Relaxed structures: MgCdZnSe3

Films of MgCdZnSe3 with (010) faces were cut to different thicknesses. Each has the bulk's composition, and bare surfaces. Indices refer to the conventional cell of the ordered crystal (Imm2). On the tetragonal axes of the simpler crystal in which Mg and Zn aren't told apart, (010) is of the type {100}. The in-plane lattice was held at the bulk's, and all atoms relaxed.

MgCdZnSe3 (Imm2), relaxed in HSE06:
{"group": "Imm2", "cell": {"a": 4.185, "b": 4.189, "c": 17.867}, "sites": [["Cd", "2a", 0, 0, 0.9974], ["Mg", "2a", 0, 0, 0.6711], ["Se", "2b", 0, 0.5, 0.2551], ["Se", "2b", 0, 0.5, 0.588], ["Se", "2b", 0, 0.5, 0.9072], ["Zn", "2a", 0, 0, 0.3313]]}

MgCdZnSe3 (Imm2), relaxed in r2SCAN+D3(BJ):
{"group": "Imm2", "cell": {"a": 4.144, "b": 4.151, "c": 17.751}, "sites": [["Cd", "2a", 0, 0, 0.9971], ["Mg", "2a", 0, 0, 0.6714], ["Se", "2b", 0, 0.5, 0.2556], ["Se", "2b", 0, 0.5, 0.5883], ["Se", "2b", 0, 0.5, 0.9064], ["Zn", "2a", 0, 0, 0.3312]]}

The (010) surface of MgCdZnSe3 (Imm2), 4.2 Å film, relaxed in HSE06:
12
Lattice="4.1812 0 0 0 17.8872 0 0 0 15.0768" pbc="T T F"
Se 0 13.548 6.141
Se 0 1.974 6.424
Se 0 7.53 6.393
Mg 2.091 14.542 7.096
Zn 2.091 2.845 7.343
Cd 2.091 8.75 7.26
Zn 0 11.789 7.734
Cd 0 17.694 7.816
Mg 0 5.599 7.98
Se 2.091 10.918 8.653
Se 2.091 16.474 8.684
Se 2.091 4.605 8.936

The (010) surface of MgCdZnSe3 (Imm2), 4.2 Å film, relaxed in PBEsol:
12
Lattice="4.1461 0 0 0 17.7384 0 0 0 15.0768" pbc="T T F"
Se 0 13.407 6.185
Se 0 1.952 6.36
Se 0 7.515 6.361
Mg 2.073 14.404 7.181
Zn 2.073 2.806 7.298
Cd 2.073 8.698 7.285
Zn 0 11.675 7.779
Cd 0 17.567 7.792
Mg 0 5.535 7.896
Se 2.073 10.821 8.717
Se 2.073 16.384 8.716
Se 2.073 4.537 8.892

The (010) surface of MgCdZnSe3 (Imm2), 4.2 Å film, relaxed in r2SCAN:
12
Lattice="4.1678 0 0 0 17.8427 0 0 0 15.0768" pbc="T T F"
Se 0 13.499 6.16
Se 0 1.98 6.401
Se 0 7.522 6.387
Mg 2.084 14.491 7.127
Zn 2.084 2.834 7.328
Cd 2.084 8.742 7.271
Zn 0 11.755 7.749
Cd 0 17.663 7.806
Mg 0 5.569 7.95
Se 2.084 10.901 8.676
Se 2.084 16.443 8.69
Se 2.084 4.578 8.917

The (010) surface of MgCdZnSe3 (Imm2), 4.2 Å film, relaxed in r2SCAN+D3(BJ):
12
Lattice="4.144 0 0 0 17.7513 0 0 0 15.0768" pbc="T T F"
Se 0 13.421 6.15
Se 0 1.971 6.375
Se 0 7.482 6.373
Mg 2.072 14.415 7.131
Zn 2.072 2.823 7.316
Cd 2.072 8.705 7.274
Zn 0 11.698 7.76
Cd 0 17.58 7.803
Mg 0 5.539 7.945
Se 2.072 10.847 8.702
Se 2.072 16.358 8.704
Se 2.072 4.545 8.926

The (010) surface of MgCdZnSe3 (Imm2), 6.2 Å film, relaxed in HSE06:
18
Lattice="4.1812 0 0 0 17.8872 0 0 0 17.1535" pbc="T T F"
Se 0 1.681 6.311
Se 0 7.385 6.343
Se 0 13.364 6.396
Mg 2.091 14.639 6.835
Zn 2.091 2.764 6.904
Cd 2.091 8.778 6.87
Cd 0 0.275 8.577
Se 2.091 4.531 8.577
Mg 0 6.087 8.577
Se 2.091 10.768 8.577
Zn 0 12.192 8.577
Se 2.091 16.497 8.577
Zn 2.091 2.764 10.25
Cd 2.091 8.778 10.284
Mg 2.091 14.639 10.319
Se 0 1.681 10.843
Se 0 7.385 10.81
Se 0 13.364 10.757

The (010) surface of MgCdZnSe3 (Imm2), 6.2 Å film, relaxed in PBEsol:
18
Lattice="4.1461 0 0 0 17.7384 0 0 0 17.1535" pbc="T T F"
Se 0 1.658 6.309
Se 0 7.331 6.337
Se 0 13.22 6.392
Zn 2.073 2.712 6.948
Cd 2.073 8.701 6.93
Mg 2.073 14.517 6.855
Cd 0 0.305 8.577
Se 2.073 4.484 8.577
Mg 0 6.054 8.577
Se 2.073 10.714 8.577
Zn 0 12.119 8.577
Se 2.073 16.391 8.577
Zn 2.073 2.712 10.206
Cd 2.073 8.701 10.223
Mg 2.073 14.517 10.299
Se 0 1.658 10.845
Se 0 7.331 10.817
Se 0 13.22 10.761

The (010) surface of MgCdZnSe3 (Imm2), 6.2 Å film, relaxed in r2SCAN:
18
Lattice="4.1678 0 0 0 17.8427 0 0 0 17.1535" pbc="T T F"
Se 0 1.681 6.304
Se 0 7.361 6.35
Se 0 13.326 6.398
Mg 2.084 14.607 6.833
Zn 2.084 2.738 6.923
Cd 2.084 8.756 6.898
Cd 0 0.29 8.577
Se 2.084 4.503 8.577
Mg 0 6.06 8.577
Se 2.084 10.769 8.577
Zn 0 12.181 8.577
Se 2.084 16.461 8.577
Zn 2.084 2.738 10.23
Cd 2.084 8.756 10.256
Mg 2.084 14.607 10.321
Se 0 1.681 10.849
Se 0 7.361 10.804
Se 0 13.326 10.756

The (010) surface of MgCdZnSe3 (Imm2), 6.2 Å film, relaxed in r2SCAN+D3(BJ):
18
Lattice="4.144 0 0 0 17.7513 0 0 0 17.1535" pbc="T T F"
Se 0 1.666 6.295
Se 0 7.31 6.344
Se 0 13.25 6.392
Mg 2.072 14.539 6.831
Zn 2.072 2.727 6.919
Cd 2.072 8.714 6.897
Cd 0 0.303 8.577
Se 2.072 4.478 8.577
Mg 0 6.033 8.577
Se 2.072 10.714 8.577
Zn 0 12.126 8.577
Se 2.072 16.38 8.577
Zn 2.072 2.727 10.234
Cd 2.072 8.714 10.257
Mg 2.072 14.539 10.322
Se 0 7.31 10.81
Se 0 13.25 10.761
Se 0 1.666 10.859

The (010) surface of MgCdZnSe3 (Imm2), 8.3 Å film, relaxed in HSE06:
24
Lattice="4.1812 0 0 0 17.8872 0 0 0 19.2303" pbc="T T F"
Se 0 7.324 6.24
Se 0 1.759 6.329
Se 0 13.383 6.326
Cd 2.091 8.659 6.912
Mg 2.091 14.563 7.003
Zn 2.091 2.77 7.059
Cd 0 0.208 8.448
Mg 0 6.005 8.412
Zn 0 12.056 8.359
Se 2.091 10.681 8.543
Se 2.091 4.508 8.737
Se 2.091 16.466 8.674
Se 0 13.451 10.493
Se 0 7.522 10.557
Se 0 1.738 10.687
Cd 2.091 9.151 10.782
Mg 2.091 14.949 10.818
Zn 2.091 3.112 10.871
Mg 0 5.619 12.227
Zn 0 11.713 12.171
Cd 0 17.602 12.318
Se 2.091 4.439 12.904
Se 2.091 10.702 12.901
Se 2.091 16.268 12.99

The (010) surface of MgCdZnSe3 (Imm2), 8.3 Å film, relaxed in PBEsol:
24
Lattice="4.1461 0 0 0 17.7384 0 0 0 19.2303" pbc="T T F"
Se 0 7.276 6.229
Se 0 1.762 6.346
Se 0 13.231 6.319
Cd 2.073 8.577 6.974
Zn 2.073 2.733 7.124
Mg 2.073 14.404 7.07
Mg 0 5.971 8.404
Zn 0 11.953 8.352
Cd 0 0.228 8.453
Se 2.073 10.606 8.561
Se 2.073 16.353 8.691
Se 2.073 4.467 8.777
Se 0 7.484 10.54
Se 0 13.336 10.454
Se 0 1.737 10.67
Cd 2.073 9.097 10.777
Mg 2.073 14.84 10.826
Zn 2.073 3.084 10.878
Zn 0 11.602 12.107
Mg 0 5.535 12.16
Cd 0 17.446 12.257
Se 2.073 4.362 12.911
Se 2.073 10.631 12.884
Se 2.073 16.145 13.001

The (010) surface of MgCdZnSe3 (Imm2), 8.3 Å film, relaxed in r2SCAN:
24
Lattice="4.1678 0 0 0 17.8427 0 0 0 19.2303" pbc="T T F"
Se 0 7.297 6.242
Se 0 1.768 6.332
Se 0 13.339 6.329
Cd 2.084 8.631 6.936
Mg 2.084 14.523 7.01
Zn 2.084 2.751 7.083
Mg 0 5.985 8.413
Zn 0 12.033 8.36
Cd 0 0.223 8.456
Se 2.084 10.671 8.542
Se 2.084 4.487 8.745
Se 2.084 16.427 8.678
Se 0 13.408 10.485
Se 0 7.505 10.552
Se 0 1.75 10.688
Cd 2.084 9.145 10.774
Mg 2.084 14.906 10.817
Zn 2.084 3.112 10.87
Zn 0 11.672 12.147
Mg 0 5.602 12.221
Cd 0 17.552 12.294
Se 2.084 4.418 12.901
Se 2.084 10.689 12.898
Se 2.084 16.218 12.989

The (010) surface of MgCdZnSe3 (Imm2), 8.3 Å film, relaxed in r2SCAN+D3(BJ):
24
Lattice="4.144 0 0 0 17.7513 0 0 0 19.2303" pbc="T T F"
Se 0 7.245 6.235
Se 0 1.757 6.328
Se 0 13.269 6.323
Cd 2.072 8.583 6.943
Mg 2.072 14.454 7.018
Zn 2.072 2.74 7.09
Mg 0 5.955 8.411
Zn 0 11.975 8.355
Cd 0 0.23 8.458
Se 2.072 10.616 8.544
Se 2.072 16.345 8.691
Se 2.072 4.463 8.756
Se 0 7.469 10.539
Se 0 13.339 10.474
Se 0 1.741 10.686
Cd 2.072 9.106 10.772
Mg 2.072 14.831 10.819
Zn 2.072 3.099 10.875
Zn 0 11.615 12.14
Mg 0 5.578 12.212
Cd 0 17.459 12.288
Se 2.072 4.393 12.908
Se 2.072 10.633 12.902
Se 2.072 16.121 12.995
